Relaxed structures: BaSc2HfO6

The amount of F in BaSc2HfO6 was varied, by putting it in place of one O atom (site 3 of 4) in cells of 40 and 20 atoms. In each cell the atoms and the lattice relaxed.

BaSc2HfO6 (Pmc21), relaxed in r2SCAN:
{"group": "Pmc2_1", "cell": {"a": 8.218, "b": 5.416, "c": 5.669}, "sites": [["Ba", "2a", 0, 0.2485, 0.4833], ["Hf", "2b", 0.5, 0.2567, 0.5827], ["O", "2a", 0, 0.2711, 0.0115], ["O", "2b", 0.5, 0.1028, 0.9405], ["O", "4c", 0.2575, 0.0982, 0.6681], ["O", "4c", 0.3442, 0.4439, 0.3127], ["Sc", "4c", 0.2643, 0.2376, 0.0102]]}

BaSc2HfO6 (Pmc21), relaxed in PBEsol:
{"group": "Pmc2_1", "cell": {"a": 8.175, "b": 5.386, "c": 5.637}, "sites": [["Ba", "2a", 0, 0.2487, 0.4833], ["Hf", "2b", 0.5, 0.2587, 0.5838], ["O", "2a", 0, 0.2711, 0.0121], ["O", "2b", 0.5, 0.1022, 0.9407], ["O", "4c", 0.2564, 0.0993, 0.6677], ["O", "4c", 0.3445, 0.4446, 0.3118], ["Sc", "4c", 0.2639, 0.2374, 0.0105]]}

BaSc2HfO6 (Pmc21), relaxed in r2SCAN+D3(BJ):
{"group": "Pmc2_1", "cell": {"a": 8.192, "b": 5.399, "c": 5.651}, "sites": [["Ba", "2a", 0, 0.2483, 0.4824], ["Hf", "2b", 0.5, 0.257, 0.583], ["O", "2a", 0, 0.2715, 0.0108], ["O", "2b", 0.5, 0.1031, 0.9409], ["O", "4c", 0.257, 0.0983, 0.6683], ["O", "4c", 0.3441, 0.4438, 0.3127], ["Sc", "4c", 0.2639, 0.2379, 0.0104]]}

BaSc2HfO6 (Pmc21), relaxed in HSE06:
{"group": "Pmc2_1", "cell": {"a": 8.207, "b": 5.413, "c": 5.659}, "sites": [["Ba", "2a", 0, 0.2488, 0.4848], ["Hf", "2b", 0.5, 0.2578, 0.5827], ["O", "2a", 0, 0.272, 0.0137], ["O", "2b", 0.5, 0.1036, 0.9407], ["O", "4c", 0.2574, 0.0985, 0.6677], ["O", "4c", 0.3442, 0.4453, 0.3116], ["Sc", "4c", 0.2645, 0.2369, 0.0098]]}

F substituting for O (site 3 of 4) in BaSc2HfO6 (Pmc21), 4.17% F, relaxed in r2SCAN:
40
Lattice="0 5.4287 5.703 0 -5.398 5.6736 8.2517 0 0" pbc="T T T"
O 2.136 -0.56 0.933
O 6.115 -0.56 0.933
O 4.126 -0.552 2.505
Ba 0 1.349 2.781
O 0 -1.424 2.867
Sc 2.194 -1.264 2.878
Sc 6.058 -1.264 2.878
Hf 4.126 1.384 3.333
O 2.125 0.54 3.81
O 6.127 0.54 3.81
O 2.858 -2.415 4.591
O 5.394 -2.415 4.591
O 2.852 3.01 4.628
O 5.4 3.01 4.628
O 4.126 -4.848 5.328
O 4.126 0.545 5.376
Ba 0 -1.32 5.513
Ba 0 4.104 5.62
Sc 2.186 -4.12 5.748
Sc 6.066 -4.12 5.748
O 0 -3.912 5.805
Sc 2.193 1.284 5.763
Sc 6.059 1.284 5.763
O 0 1.501 5.767
Hf 4.126 -1.42 6.117
Hf 4.126 4.025 6.167
O 2.1 -0.56 6.643
O 6.152 -0.56 6.643
O 2.855 -2.985 7.462
O 5.397 -2.985 7.462
O 2.842 2.418 7.484
O 5.41 2.418 7.484
O 4.126 -0.466 8.185
Ba 0 1.422 8.429
F 0 -1.414 8.582
Sc 2.325 -1.234 8.598
Sc 5.927 -1.234 8.598
Hf 4.126 1.507 9.033
O 2.075 0.539 9.51
O 6.177 0.539 9.51

F substituting for O (site 3 of 4) in BaSc2HfO6 (Pmc21), 4.17% F, relaxed in PBEsol:
40
Lattice="0 5.4008 5.6758 0 -5.3642 5.6408 8.2019 0 0" pbc="T T T"
O 2.116 -0.563 0.923
O 6.086 -0.563 0.923
O 4.101 -0.543 2.491
Ba 0 1.343 2.766
O 0 -1.412 2.851
Sc 2.18 -1.254 2.865
Sc 6.022 -1.254 2.865
Hf 4.101 1.389 3.324
O 2.103 0.545 3.789
O 6.099 0.545 3.789
O 2.841 -2.399 4.563
O 5.361 -2.399 4.563
O 2.837 2.99 4.599
O 5.365 2.99 4.599
O 4.101 -4.819 5.299
O 4.101 0.543 5.351
Ba 0 -1.311 5.478
Ba 0 4.08 5.598
Sc 2.17 -4.093 5.718
Sc 6.031 -4.093 5.718
Sc 2.176 1.279 5.736
Sc 6.026 1.279 5.736
O 0 1.493 5.744
O 0 -3.888 5.775
Hf 4.101 -1.421 6.092
Hf 4.101 3.991 6.144
O 2.077 -0.561 6.605
O 6.125 -0.561 6.605
O 2.84 -2.96 7.417
O 5.362 -2.96 7.417
O 2.826 2.414 7.438
O 5.376 2.414 7.438
O 4.101 -0.459 8.137
Ba 0 1.423 8.386
F 0 -1.402 8.55
Sc 2.307 -1.221 8.554
Sc 5.895 -1.221 8.554
Hf 4.101 1.506 8.992
O 2.061 0.551 9.454
O 6.141 0.551 9.454

F substituting for O (site 3 of 4) in BaSc2HfO6 (Pmc21), 4.17% F, relaxed in r2SCAN+D3(BJ):
40
Lattice="0 5.4124 5.6868 0 -5.3809 5.6568 8.2184 0 0" pbc="T T T"
O 2.122 -0.558 0.931
O 6.096 -0.558 0.931
O 4.109 -0.552 2.499
Ba 0 1.347 2.767
O 0 -1.422 2.853
Sc 2.18 -1.263 2.871
Sc 6.038 -1.263 2.871
Hf 4.109 1.379 3.325
O 2.111 0.538 3.801
O 6.107 0.538 3.801
O 2.843 -2.405 4.579
O 5.375 -2.405 4.579
O 2.838 3.002 4.616
O 5.381 3.002 4.616
O 4.109 -4.831 5.314
O 4.109 0.546 5.363
Ba 0 -1.315 5.491
Ba 0 4.093 5.595
Sc 2.173 -4.104 5.733
Sc 6.045 -4.104 5.733
Sc 2.179 1.283 5.748
Sc 6.039 1.283 5.748
O 0 1.499 5.747
O 0 -3.897 5.784
Hf 4.109 -1.416 6.102
Hf 4.109 4.011 6.151
O 2.085 -0.557 6.626
O 6.133 -0.557 6.626
O 2.841 -2.977 7.442
O 5.378 -2.977 7.442
O 2.828 2.41 7.462
O 5.391 2.41 7.462
O 4.109 -0.468 8.161
Ba 0 1.416 8.399
F 0 -1.407 8.55
Sc 2.309 -1.233 8.574
Sc 5.91 -1.233 8.574
Hf 4.109 1.5 9.008
O 2.064 0.539 9.483
O 6.155 0.539 9.483

F substituting for O (site 3 of 4) in BaSc2HfO6 (Pmc21), 4.17% F, relaxed in HSE06:
40
Lattice="0 5.4194 5.6964 0 -5.3971 5.6751 8.2388 0 0" pbc="T T T"
O 2.131 -0.553 0.935
O 6.108 -0.553 0.935
O 4.119 -0.564 2.504
Ba 0 1.326 2.781
O 0 -1.436 2.882
Sc 2.198 -1.267 2.877
Sc 6.041 -1.267 2.877
Hf 4.119 1.384 3.329
O 2.123 0.538 3.804
O 6.116 0.538 3.804
O 2.851 -2.423 4.584
O 5.387 -2.423 4.584
O 2.845 2.999 4.619
O 5.394 2.999 4.619
O 4.119 -4.838 5.33
O 4.119 0.55 5.376
Ba 0 -1.325 5.521
Ba 0 4.091 5.634
Sc 2.187 -4.122 5.744
Sc 6.052 -4.122 5.744
O 0 -3.906 5.814
Sc 2.194 1.277 5.755
Sc 6.044 1.277 5.755
O 0 1.5 5.771
Hf 4.119 -1.427 6.114
Hf 4.119 4.016 6.16
O 2.093 -0.559 6.643
O 6.145 -0.559 6.643
O 2.852 -2.975 7.453
O 5.387 -2.975 7.453
O 2.837 2.421 7.471
O 5.402 2.421 7.471
O 4.119 -0.478 8.185
Ba 0 1.412 8.429
F 0 -1.44 8.602
Sc 2.328 -1.241 8.593
Sc 5.911 -1.241 8.593
Hf 4.119 1.504 9.023
O 2.071 0.532 9.5
O 6.168 0.532 9.5

F substituting for O (site 3 of 4) in BaSc2HfO6 (Pmc21), 8.33% F, relaxed in r2SCAN:
20
Lattice="0 5.4145 0.0091 0 0.0095 5.7274 8.2426 0 0" pbc="T T T"
Sc 2.194 1.26 0.085
Sc 6.049 1.26 0.085
O 0 1.502 0.128
Hf 4.121 3.977 0.447
O 2.086 4.831 0.97
O 6.157 4.831 0.97
O 2.843 2.411 1.806
O 5.399 2.411 1.806
O 4.121 4.945 2.498
Ba 0 1.376 2.762
F 0 3.988 2.887
Sc 2.339 4.161 2.927
Sc 5.904 4.161 2.927
Hf 4.121 1.475 3.379
O 2.066 0.522 3.853
O 6.176 0.522 3.853
O 2.852 2.991 4.65
O 5.391 2.991 4.65
O 4.121 0.521 5.389
Ba 0 4.097 5.566

F substituting for O (site 3 of 4) in BaSc2HfO6 (Pmc21), 8.33% F, relaxed in PBEsol:
20
Lattice="0 5.3846 0.0129 0 0.0135 5.7021 8.1851 0 0" pbc="T T T"
Sc 2.176 1.253 0.089
Sc 6.009 1.253 0.089
O 0 1.492 0.135
Hf 4.093 3.943 0.454
O 2.062 4.798 0.967
O 6.123 4.798 0.967
O 2.825 2.403 1.795
O 5.361 2.403 1.795
O 4.093 4.925 2.484
Ba 0 1.372 2.747
F 0 3.966 2.886
Sc 2.322 4.141 2.919
Sc 5.863 4.141 2.919
Hf 4.093 1.473 3.372
O 2.048 0.529 3.833
O 6.137 0.529 3.833
O 2.829 2.976 4.629
O 5.356 2.976 4.629
O 4.093 0.52 5.366
Ba 0 4.077 5.541

F substituting for O (site 3 of 4) in BaSc2HfO6 (Pmc21), 8.33% F, relaxed in r2SCAN+D3(BJ):
20
Lattice="0 5.3986 0.0115 0 0.0119 5.7096 8.2072 0 0" pbc="T T T"
Sc 2.181 1.258 0.088
Sc 6.026 1.258 0.088
O 0 1.5 0.126
Hf 4.104 3.963 0.451
O 2.074 4.814 0.968
O 6.134 4.814 0.968
O 2.828 2.401 1.802
O 5.379 2.401 1.802
O 4.104 4.929 2.495
Ba 0 1.382 2.752
F 0 3.986 2.87
Sc 2.32 4.148 2.92
Sc 5.887 4.148 2.92
Hf 4.104 1.469 3.371
O 2.054 0.521 3.843
O 6.153 0.521 3.843
O 2.836 2.984 4.637
O 5.371 2.984 4.637
O 4.104 0.523 5.375
Ba 0 4.089 5.543
